Relaxed structures: GeSiC

Films of GeSiC with (11-20) faces were cut to different thicknesses. Each has the bulk's composition, and bare surfaces. The in-plane lattice was held at the bulk's, and all atoms relaxed.

GeSiC (P3m1), relaxed in PBE (GPAW):
{"group": "P3m1", "cell": {"a": 3.353, "c": 8.819}, "sites": [["C", "1b", "1/3", "2/3", 0.8333], ["C", "1c", "2/3", "1/3", 0.4176], ["Ge", "1a", 0, 0, 0.7572], ["Ge", "1b", "1/3", "2/3", 0.0603], ["Si", "1a", 0, 0, 0.4808], ["Si", "1c", "2/3", "1/3", 0.2008]]}

The (11-20) surface of GeSiC (P3m1), 5.0 Å film, relaxed in PBE (GPAW):
18
Lattice="8.819 0 0 0 5.8067 0 0 0 16.3373" pbc="T T F"
Ge 8.468 1.224 6.013
Si 7.04 5.041 6.479
Ge 2.08 2.787 6.694
C 5.285 4.715 6.67
Si 4.533 3.052 6.955
C 1.107 1.131 7.425
Si 7.137 1.506 8.169
C 5.274 1.747 8.169
Ge 8.2 3.755 8.169
C 1.337 3.91 8.169
Ge 2.313 5.553 8.169
Si 4.698 5.695 8.169
C 1.107 1.131 8.912
Si 4.533 3.052 9.383
Ge 2.08 2.787 9.643
C 5.285 4.715 9.667
Si 7.04 5.041 9.858
Ge 8.468 1.224 10.325

The (11-20) surface of GeSiC (P3m1), 6.7 Å film, relaxed in PBE (GPAW):
24
Lattice="8.819 0 0 0 5.8067 0 0 0 18.0059" pbc="T T F"
Ge 0.523 5.695 5.31
Ge 1.838 3.021 6.363
C 1.365 1.045 6.578
Si 6.99 5.437 6.721
Si 4.371 3.23 6.942
C 5.259 4.836 6.882
Si 7.008 1.704 7.896
Ge 8.181 3.814 8.045
Ge 2.009 0.059 8.171
Si 4.481 0.108 8.194
C 5.119 1.972 8.158
C 1.361 3.918 8.193
C 1.361 1.015 9.813
Ge 2.009 2.963 9.835
Si 4.481 3.011 9.812
C 5.119 4.876 9.848
Ge 8.181 0.911 9.961
Si 7.008 4.608 10.11
Si 4.371 0.327 11.064
C 5.259 1.933 11.124
Si 6.99 2.534 11.285
C 1.365 3.948 11.428
Ge 1.838 0.118 11.643
Ge 0.523 2.792 12.696

The (11-20) surface of GeSiC (P3m1), 8.3 Å film, relaxed in PBE (GPAW):
30
Lattice="8.819 0 0 0 5.8067 0 0 0 19.6745" pbc="T T F"
Ge 0.72 5.654 5.23
Ge 1.873 2.997 6.336
C 1.452 1.019 6.543
Si 6.931 5.494 6.593
Si 4.417 3.197 6.866
C 5.254 4.831 6.879
Si 6.967 1.745 7.816
Ge 8.191 3.815 7.857
Ge 2.011 0.061 8.184
C 5.076 1.985 8.235
C 1.382 3.902 8.168
Si 4.487 0.068 8.256
C 1.318 1.028 9.837
Ge 8.122 1.019 9.837
Ge 1.997 2.957 9.837
Si 4.516 2.988 9.837
Si 7.057 4.683 9.837
C 5.135 4.89 9.837
Si 4.487 0.068 11.419
C 5.076 1.985 11.439
Ge 2.011 0.061 11.49
C 1.382 3.902 11.506
Ge 8.191 3.815 11.818
Si 6.967 1.745 11.859
Si 4.417 3.197 12.809
C 5.254 4.831 12.796
C 1.452 1.019 13.132
Si 6.931 5.494 13.081
Ge 1.873 2.997 13.338
Ge 0.72 5.654 14.445

The (11-20) surface of GeSiC (P3m1), 10.0 Å film, relaxed in PBE (GPAW):
36
Lattice="8.819 0 0 0 5.8067 0 0 0 21.3432" pbc="T T F"
Ge 0.712 5.653 5.241
Ge 1.885 2.976 6.322
C 1.46 1.007 6.548
Si 6.92 5.493 6.588
Si 4.485 3.149 6.841
C 5.271 4.818 6.947
Si 6.917 1.787 7.699
Ge 8.218 3.796 7.826
Ge 2.046 0.047 8.178
C 1.416 3.885 8.173
Si 4.49 0.069 8.298
C 5.067 1.977 8.295
Ge 8.16 1.046 9.677
Si 7.063 4.757 9.734
C 1.341 1.018 9.825
Ge 2.018 2.951 9.852
Si 4.546 2.958 9.888
C 5.149 4.873 9.883
Ge 2.018 0.047 11.491
Si 4.546 0.055 11.455
C 5.149 1.97 11.46
C 1.341 3.921 11.519
Si 7.063 1.854 11.609
Ge 8.16 3.949 11.666
Si 4.49 2.972 13.045
C 5.067 4.881 13.049
C 1.416 0.982 13.17
Ge 2.046 2.951 13.166
Ge 8.218 0.892 13.517
Si 6.917 4.691 13.644
C 5.271 1.915 14.396
Si 4.485 0.246 14.502
Si 6.92 2.589 14.756
C 1.46 3.911 14.795
Ge 1.885 0.073 15.021
Ge 0.712 2.749 16.103
